Computed properties of C18H10Cl2Bi2 (P21/c)

This crystal was built from C18H10Cl2N2 (P21/c) by replacing N by Bi.

How was it computed?
The geometry is from HSE06+D3 (VASP, 520 eV cutoff) under symmetry constraints. Values from r2SCAN+D3(BJ) (our DFT code) follow a separate relaxation.

Computing times, on virtual CPUs of a shared Intel Xeon server
Method | k-points | One run
HSE06+D3 (VASP) | 1×3×2 | not given
r2SCAN+D3(BJ) (our DFT code) | 2×4×3 | 3.2 min on 4 CPUs
r2SCAN+D3(BJ) (our DFT code, second run) | 2×4×3 | 2.1 min on 2 CPUs
DD-r2SCANH (our DFT code) | 1×2×2 | 2.2 min on 4 CPUs
One run is the wall time to compute the 64-atom cell from scratch, at fixed geometry with those k-points, plus any analysis of its bands, orbitals and charges, which differs between methods. One run of DD-r2SCANH (our DFT code) leaves out the run for its permittivity. Semilocal runs correct the energies, forces and stresses of HSE06+D3 (VASP) for a coarse k-mesh, and a single run's time leaves them out.

An atom moved by 3.0 Å as the cell relaxed, so its bonds may not be those that it was built with. The cell's proportions changed by 54% as it relaxed. Spin-orbit coupling is left out of the properties listed below, though the crystal holds Bi. The formation energy's elemental references include diamond-cubic C. HSE06+D3 (VASP): In tests on layered crystals, this functional mostly had a layer's own lattice within 1%, but put the layers 2 to 3% too far apart. The HSE06+D3 k-mesh is coarse, which can put its gap about 0.05 eV off. A review of the runs doubts the harmonic-mean electron mass from r2SCAN+D3(BJ) (our DFT code, second run), as a threshold in the analysis may have set a very small gap to zero, or decided whether a gap counts as direct.

What does the calculation predict?
Property | HSE06+D3 | r2SCAN+D3(BJ)
Band gap (eV) | 3.47 | 2.79
Formation energy (eV/atom) | n/a | 0.096
Volume per atom (Å³) | 14.03 | 13.52
Harmonic-mean electron mass (m_e) | 1.562 | n/a

In HSE06+D3 the gap is nearly direct. The hybrid DD-r2SCANH in our DFT code disagrees on the band gap, giving 4.45 eV. r2SCAN+D3(BJ) in our DFT code disagrees on the harmonic-mean electron mass, giving 1.961 m_e. The machine-learned potential SevenNet-l3i5+D3(BJ) has no result, as its cell changes shape by over a third as it relaxes.

What is known of its stability?
In r2SCAN+D3(BJ) it is unstable against its elements.

Where are the atoms?
Monoclinic, P21/c (No. 14), with a = 14.147 Å, b = 7.897 Å, c = 8.094 Å, β = 96.7°
H 4e (0.3353, 0.405, 0.083), 4e (0.7168, 0.297, 0.002), 4e (0.0197, 0.544, 0.355), 4e (0.1046, 0.275, 0.332), 4e (0.4276, 0.722, 0.049)
C 4e (0.7538, 0.181, 0.040), 4e (0.8519, 0.184, 0.073), 4e (0.0964, 0.539, 0.381), 4e (0.1452, 0.388, 0.368), 4e (0.2436, 0.382, 0.399), 4e (0.7044, 0.030, 0.056), 4e (0.5998, 0.019, 0.027), 4e (0.4431, 0.362, 0.449), 4e (0.4590, 0.844, 0.026)
Bi 4e (0.3370, 0.160, 0.368)
Cl 4e (0.9109, 0.373, 0.059)